Relaxed structures from a DFT study of Cr on Be's site in BeO (P63mc)

They can include metastable forms, forms that only their symmetry keeps from distorting, and reference structures, such as a clean host or a free molecule. Many lattices were held, and may come from another functional.

A supercell with the defect (35 Be, 1 Cr and 36 O atoms, charge -1, net moment 5 μB), relaxed in r2SCAN:
72
Lattice="8.0785 0 0 4.0393 6.9962 0 0 0 8.7474" pbc="T T T"
Cr 8.081 1.554 0.129
O 4.041 3.885 1.646
O 2.694 1.547 1.671
O 5.389 1.547 1.671
O 6.74 3.888 1.671
O 9.421 3.888 1.671
O 5.392 6.222 1.671
O 8.08 6.217 1.654
O 10.768 6.222 1.671
O 8.08 1.553 2.072
Be 4.038 0.777 2.186
Be 2.686 3.107 2.179
Be 5.39 3.107 2.179
Be 4.038 5.45 2.179
Be 6.733 5.444 2.186
Be 9.422 5.444 2.186
Be 1.358 0.771 2.272
Be 6.718 0.771 2.272
Be 8.077 3.125 2.272
O 4.038 0.774 3.838
O 2.694 3.113 3.831
O 5.381 3.113 3.831
O 4.038 5.44 3.831
O 6.735 5.446 3.838
O 9.419 5.446 3.838
O 1.385 0.756 3.917
O 6.691 0.756 3.917
O 8.077 3.157 3.917
Be 2.712 1.556 4.386
Be 5.369 1.556 4.386
Be 8.08 1.553 4.376
Be 4.041 3.886 4.368
Be 6.723 3.9 4.386
Be 9.438 3.9 4.386
Be 5.394 6.201 4.386
Be 8.08 6.218 4.383
Be 10.766 6.201 4.386
O 2.721 1.572 6.005
O 5.362 1.572 6.005
O 8.08 1.553 6.038
O 4.041 3.885 6.017
O 6.705 3.899 6.005
O 9.456 3.899 6.005
O 5.385 6.186 6.005
O 8.08 6.217 6.038
O 10.776 6.186 6.005
Be 1.381 0.758 6.527
Be 6.695 0.758 6.527
Be 8.077 3.152 6.527
Be 4.038 0.787 6.583
Be 2.695 3.113 6.559
Be 5.381 3.113 6.559
Be 4.038 5.439 6.559
Be 6.723 5.439 6.583
Be 9.431 5.439 6.583
O 1.581 0.643 8.075
O 6.495 0.643 8.076
O 8.077 3.384 8.075
O 4.038 0.789 8.227
O 2.696 3.114 8.206
O 5.38 3.114 8.206
O 4.038 5.438 8.206
O 6.722 5.438 8.227
O 9.432 5.438 8.227
Be 2.698 1.537 8.735
Be 5.384 1.537 8.735
Be 4.041 3.886 8.737
Be 6.747 3.897 8.735
Be 9.414 3.897 8.735
Be 5.403 6.223 8.735
Be 8.08 6.218 8.738
Be 10.757 6.223 8.735

A supercell with the defect (95 Be, 1 Cr and 96 O atoms, charge -1, net moment 5 μB), relaxed in r2SCAN:
192
Lattice="10.7714 0 0 5.3857 9.3283 0 0 0 13.1211" pbc="T T T"
Be 5.386 1.556 0.005
Be 8.077 6.218 0.005
Be 13.465 6.218 0.005
Cr 10.774 1.556 0.089
O 2.697 1.548 1.669
O 8.074 1.548 1.669
O 5.386 1.558 1.664
O 4.037 3.886 1.655
O 6.734 3.886 1.655
O 9.428 3.893 1.669
O 12.115 3.894 1.669
O 5.386 6.221 1.655
O 8.075 6.217 1.665
O 10.771 6.22 1.657
O 13.467 6.217 1.665
O 6.739 8.55 1.669
O 9.426 8.55 1.657
O 12.116 8.55 1.657
O 14.803 8.55 1.669
O 10.771 1.554 2.051
Be 4.04 0.778 2.19
Be 6.732 0.778 2.19
Be 2.684 3.104 2.186
Be 5.386 3.11 2.185
Be 8.088 3.104 2.186
Be 4.04 5.442 2.185
Be 6.732 5.442 2.186
Be 9.424 5.442 2.19
Be 12.119 5.442 2.19
Be 5.386 7.785 2.186
Be 8.078 7.773 2.19
Be 10.772 7.774 2.184
Be 13.465 7.773 2.19
Be 1.359 0.77 2.264
Be 9.413 0.77 2.264
Be 10.772 3.124 2.264
O 4.047 0.776 3.849
O 6.725 0.776 3.849
O 5.386 3.111 3.842
O 4.041 5.441 3.842
O 6.731 5.441 3.842
O 9.423 5.449 3.849
O 12.12 5.449 3.849
O 8.084 7.768 3.849
O 10.772 7.774 3.843
O 13.46 7.768 3.849
O 1.387 0.754 3.919
O 9.385 0.754 3.919
O 2.692 3.109 3.851
O 8.08 3.109 3.851
O 10.772 3.156 3.919
O 5.386 7.775 3.851
Be 2.705 1.553 4.399
Be 5.386 1.554 4.375
Be 8.066 1.553 4.399
Be 10.771 1.554 4.364
Be 4.039 3.886 4.372
Be 6.732 3.886 4.372
Be 9.42 3.898 4.399
Be 12.122 3.898 4.399
Be 5.386 6.219 4.372
Be 8.079 6.219 4.375
Be 10.771 6.221 4.376
Be 13.464 6.219 4.375
Be 6.74 8.541 4.399
Be 9.427 8.55 4.376
Be 12.116 8.55 4.376
Be 14.802 8.541 4.399
O 2.703 1.558 6.045
O 5.385 1.556 6.028
O 8.068 1.558 6.045
O 10.771 1.554 6.037
O 4.043 3.889 6.025
O 6.728 3.889 6.025
O 9.416 3.893 6.045
O 12.126 3.893 6.045
O 5.385 6.214 6.025
O 8.077 6.218 6.028
O 10.771 6.221 6.029
O 13.465 6.218 6.028
O 6.734 8.54 6.045
O 9.427 8.55 6.029
O 12.116 8.55 6.029
O 14.809 8.54 6.045
Be 1.345 0.778 6.563
Be 4.044 0.776 6.566
Be 6.728 0.776 6.566
Be 9.427 0.778 6.563
Be 2.7 3.113 6.566
Be 5.386 3.111 6.56
Be 8.072 3.113 6.566
Be 10.772 3.108 6.563
Be 4.04 5.441 6.56
Be 6.732 5.441 6.56
Be 9.424 5.446 6.566
Be 12.119 5.446 6.566
Be 5.386 7.766 6.565
Be 8.082 7.771 6.566
Be 10.772 7.774 6.566
Be 13.461 7.771 6.566
O 1.348 0.777 8.211
O 4.046 0.773 8.208
O 6.726 0.773 8.208
O 9.424 0.777 8.211
O 2.702 3.115 8.202
O 5.386 3.11 8.209
O 8.07 3.115 8.202
O 10.772 3.111 8.211
O 4.04 5.442 8.209
O 6.732 5.442 8.209
O 9.426 5.45 8.208
O 12.117 5.45 8.208
O 5.386 7.764 8.202
O 8.086 7.771 8.208
O 10.772 7.774 8.217
O 13.457 7.771 8.208
Be 2.701 1.559 8.736
Be 5.385 1.554 8.75
Be 8.07 1.559 8.736
Be 4.041 3.888 8.749
Be 6.73 3.888 8.749
Be 9.417 3.891 8.736
Be 12.125 3.891 8.736
Be 5.385 6.216 8.749
Be 8.079 6.219 8.75
Be 13.464 6.219 8.75
Be 6.732 8.542 8.736
Be 14.81 8.542 8.736
Be 10.771 1.554 8.758
Be 10.771 6.219 8.754
Be 9.425 8.551 8.754
Be 12.117 8.551 8.754
O 2.717 1.568 10.36
O 5.385 1.558 10.392
O 8.054 1.568 10.36
O 10.771 1.554 10.405
O 4.046 3.891 10.394
O 6.725 3.891 10.394
O 9.401 3.901 10.36
O 12.141 3.901 10.36
O 5.385 6.211 10.394
O 8.075 6.217 10.392
O 10.771 6.218 10.402
O 13.467 6.217 10.392
O 6.733 8.523 10.36
O 14.81 8.523 10.36
O 9.424 8.551 10.402
O 12.118 8.551 10.402
Be 1.39 0.752 10.902
Be 4.044 0.783 10.941
Be 6.728 0.783 10.941
Be 9.382 0.753 10.902
Be 2.694 3.11 10.922
Be 5.386 3.111 10.935
Be 8.078 3.11 10.922
Be 10.772 3.16 10.902
Be 4.041 5.441 10.935
Be 6.731 5.441 10.935
Be 9.418 5.443 10.941
Be 12.125 5.442 10.941
Be 5.386 7.773 10.922
Be 8.076 7.767 10.941
Be 10.772 7.774 10.942
Be 13.467 7.768 10.941
O 1.612 0.624 12.451
O 9.161 0.625 12.451
O 10.771 3.417 12.451
O 4.086 0.781 12.59
O 6.686 0.781 12.59
O 2.7 3.113 12.573
O 5.386 3.115 12.587
O 8.072 3.113 12.573
O 4.044 5.439 12.587
O 6.728 5.439 12.587
O 9.399 5.481 12.59
O 12.144 5.481 12.59
O 8.1 7.731 12.59
O 13.444 7.732 12.59
O 5.386 7.766 12.572
O 10.772 7.774 12.588
Be 2.713 1.536 13.108
Be 8.058 1.536 13.108
Be 4.037 3.885 13.116
Be 6.735 3.885 13.116
Be 9.43 3.914 13.108
Be 12.112 3.913 13.108
Be 5.386 6.222 13.116
Be 10.771 6.22 13.115
Be 6.758 8.542 13.108
Be 9.426 8.55 13.115
Be 12.116 8.55 13.115
Be 14.785 8.542 13.108

A supercell with the defect (35 Be, 1 Cr and 36 O atoms, charge -1, net moment 5 μB), relaxed in HSE06 with r2SCAN's correction to the forces for the k-mesh:
72
Lattice="8.0527 0 0 4.0263 6.9738 0 0 0 8.7199" pbc="T T T"
Cr 8.055 1.547 0.118
O 4.028 3.873 1.641
O 8.055 6.198 1.649
O 2.684 1.543 1.664
O 5.372 1.543 1.664
O 6.719 3.874 1.664
O 9.391 3.874 1.664
O 5.375 6.202 1.664
O 10.735 6.202 1.664
O 8.054 1.549 2.068
Be 4.025 0.774 2.179
Be 2.677 3.098 2.172
Be 5.373 3.098 2.172
Be 4.025 5.432 2.172
Be 6.711 5.427 2.179
Be 9.392 5.426 2.179
Be 1.354 0.769 2.265
Be 6.697 0.769 2.266
Be 8.051 3.116 2.266
O 4.025 0.771 3.825
O 2.686 3.103 3.819
O 5.364 3.103 3.819
O 4.025 5.422 3.819
O 6.714 5.428 3.825
O 9.389 5.428 3.825
O 1.381 0.753 3.905
O 6.669 0.753 3.905
O 8.051 3.148 3.905
Be 8.054 1.549 4.359
Be 2.704 1.552 4.372
Be 5.352 1.552 4.372
Be 4.028 3.873 4.355
Be 6.7 3.888 4.372
Be 9.408 3.888 4.372
Be 5.376 6.18 4.372
Be 8.054 6.198 4.37
Be 10.732 6.18 4.372
O 8.055 1.548 6.017
O 2.712 1.567 5.986
O 5.345 1.567 5.987
O 4.028 3.873 6
O 6.684 3.886 5.987
O 9.425 3.886 5.987
O 5.368 6.166 5.986
O 8.055 6.198 6.019
O 10.742 6.166 5.987
Be 1.377 0.755 6.505
Be 6.673 0.755 6.506
Be 2.687 3.103 6.54
Be 5.364 3.103 6.54
Be 8.052 3.142 6.506
Be 4.025 5.421 6.54
Be 4.025 0.784 6.562
Be 6.702 5.421 6.562
Be 9.401 5.421 6.562
O 1.582 0.637 8.051
O 6.469 0.638 8.052
O 8.051 3.378 8.052
O 4.025 0.787 8.201
O 2.686 3.103 8.182
O 5.363 3.103 8.182
O 4.025 5.422 8.181
O 6.7 5.42 8.201
O 9.402 5.42 8.201
Be 2.692 1.532 8.709
Be 5.364 1.531 8.709
Be 4.028 3.873 8.711
Be 6.724 3.887 8.709
Be 9.384 3.887 8.709
Be 5.388 6.201 8.709
Be 8.054 6.198 8.71
Be 10.721 6.201 8.709

A supercell with the defect (35 Be, 1 Cr and 36 O atoms, charge -1, net moment 5 μB), relaxed in PBEsol with r2SCAN's correction to the forces for the k-mesh:
72
Lattice="8.0834 0 0 4.0417 7.0004 0 0 0 8.7516" pbc="T T T"
Cr 8.086 1.555 0.129
O 4.044 3.888 1.647
O 2.697 1.549 1.672
O 5.39 1.549 1.672
O 6.743 3.891 1.672
O 9.428 3.891 1.672
O 5.396 6.223 1.672
O 8.085 6.221 1.656
O 10.775 6.223 1.672
O 8.085 1.554 2.065
Be 4.04 0.776 2.188
Be 2.688 3.11 2.181
Be 5.392 3.11 2.181
Be 6.738 5.448 2.188
Be 9.427 5.448 2.188
Be 4.04 5.452 2.181
Be 1.362 0.77 2.265
Be 6.719 0.77 2.265
Be 8.082 3.131 2.265
O 4.04 0.774 3.84
O 2.696 3.115 3.833
O 5.384 3.115 3.833
O 4.04 5.443 3.833
O 6.74 5.449 3.84
O 9.424 5.449 3.84
O 1.385 0.757 3.914
O 6.695 0.757 3.914
O 8.082 3.159 3.914
Be 2.714 1.558 4.387
Be 5.372 1.558 4.387
Be 8.085 1.554 4.368
Be 4.043 3.888 4.372
Be 6.726 3.902 4.387
Be 9.444 3.902 4.387
Be 5.397 6.204 4.387
Be 8.085 6.221 4.389
Be 10.773 6.204 4.387
O 2.722 1.572 6.009
O 5.366 1.572 6.009
O 8.086 1.554 6.032
O 4.044 3.888 6.02
O 6.71 3.901 6.009
O 9.461 3.901 6.009
O 5.388 6.19 6.009
O 8.085 6.221 6.043
O 10.783 6.191 6.009
Be 1.379 0.76 6.524
Be 6.702 0.76 6.525
Be 8.082 3.151 6.524
Be 4.04 0.787 6.589
Be 2.697 3.115 6.563
Be 5.384 3.115 6.564
Be 4.04 5.442 6.563
Be 6.728 5.442 6.589
Be 9.436 5.442 6.589
O 1.573 0.649 8.082
O 6.508 0.649 8.082
O 8.082 3.376 8.081
O 4.04 0.791 8.234
O 2.699 3.117 8.21
O 5.381 3.117 8.21
O 4.04 5.44 8.21
O 6.725 5.441 8.234
O 9.439 5.441 8.233
Be 2.696 1.543 8.745
Be 5.391 1.543 8.745
Be 4.043 3.888 8.742
Be 6.748 3.894 8.745
Be 9.422 3.893 8.745
Be 5.4 6.227 8.745
Be 8.085 6.221 8.743
Be 10.77 6.227 8.745
